Crystal record: In5B2P5As2 (Imm2)

In5B2P5As2 was derived from In5Ga2P5As2 (Imm2; itself made from InP by substitution) by replacing Ga by B.

Method
The geometry is from r2SCAN (VASP, 520 eV cutoff) under symmetry constraints. Single-point runs followed with the hybrid HSE06 (VASP). Values from PBEsol (VASP) and the machine-learned potential SevenNet-0+D3(BJ) follow a separate relaxation.

Computing times, on virtual CPUs of a shared AMD EPYC server
Method | k-points | One run
r2SCAN (VASP) | 6×6×6 | 2.5 min on 16 CPUs
PBEsol (VASP) | 6×6×6 | 2.7 min on 8 CPUs
HSE06 (VASP) | 3×3×3 | 6.2 min on 16 CPUs
SevenNet-0+D3(BJ) | n/a | under 1 s on 1 CPU
One run is the wall time to compute the 14-atom cell from scratch, at fixed geometry with those k-points, plus any analysis of its bands, orbitals and charges, which differs between methods.

The formation energy's elemental references include orthorhombic P.

Properties
Band gap (eV): r2SCAN gives 0.07, HSE06 gives 0.58, PBEsol gives 0.00
Formation energy (eV/atom): r2SCAN gives −0.053, PBEsol gives 0.067, SevenNet-0+D3(BJ) gives 0.030
Volume per atom (Å³): r2SCAN gives 21.87, PBEsol gives 21.53, SevenNet-0+D3(BJ) gives 21.07

The r2SCAN gap is so narrow that the bands may be crossed or inverted.

Stability
At 0 K, SevenNet-0+D3(BJ) finds almost no stiffness against one strain.

Structure
The crystal is orthorhombic, Imm2 (No. 44), with a = 3.864 Å, b = 3.884 Å, c = 40.803 Å. Its sites are P 2b (0, 1/2, 0.3913), 2b (1/2, 0, 0.1759), 2b (0, 1/2, 0.0981), 2b (1/2, 0, 0.0199), 2b (1/2, 0, 0.4700); B 2a (0, 0, 0.9950), 2a (0, 0, 0.8662); As 2b (1/2, 0, 0.3392), 2b (0, 1/2, 0.2560); In 2a (0, 0, 0.4306), 2a (0, 0, 0.2971), 2a (0, 0, 0.7146), 2a (0, 0, 0.1368), 2a (0, 0, 0.5592).